Crystal record: Y2PdPb (P21/m)

Y2PdPb was modelled from Y2PdGe (P21/m) by replacing Ge by Pb.

Method
We optimised the atoms and lattice with plane-wave r2SCAN in VASP, keeping the symmetry. We then ran v2-sregTM (VASP) on the result. For comparison we relaxed it with PBEsol (VASP).

Computing times, on virtual CPUs of a shared Intel Xeon server
Method | k-points | One run
r2SCAN (VASP) | 7×9×5 | not given
r2SCAN (GPAW) | 7×9×5 | 8.8 min on 8 CPUs
PBEsol (VASP) | 7×9×5 | not given
v2-sregTM (VASP) | 7×9×5 | not given
One run is the wall time to compute the 8-atom cell from scratch, at fixed geometry with those k-points, plus any analysis of its bands, orbitals and charges, which differs between methods.

v2-sregTM is a simplified and regularised form of Tao and Mo's meta-GGA. The density of states is a broadened average over interpolated bands, and can be 20% or more from the value at the Fermi level itself.

Properties
Property | Method and value
Formation energy (eV/atom) | r2SCAN gives −0.845, PBEsol gives −0.735
Volume per atom (Å³) | r2SCAN gives 25.82, PBEsol gives 24.89
Density of states at E_F (states/eV per atom) | r2SCAN gives 0.29, PBEsol gives 0.40, v2-sregTM gives 0.38

It has no band gap in r2SCAN. OFR2 in the program VASP has no result, as it failed a test of convergence. The machine-learned potential MACE-MPA-0 has no result, as it relaxes the crystal to another structure.

Structure
The crystal is monoclinic (P21/m). Its primitive cell in extended XYZ format, in Å:
8
Lattice="6.142 0 -0.0169 0 4.4326 0 -2.8428 0 7.5939" pbc="T T T"
Pb 1.919 3.324 6.02
Pb 1.381 1.108 1.557
Y 0.004 3.324 3.391
Y 3.295 1.108 4.186
Y -1.171 3.324 6.874
Y 4.47 1.108 0.703
Pd 3.264 3.324 2.235
Pd 0.036 1.108 5.342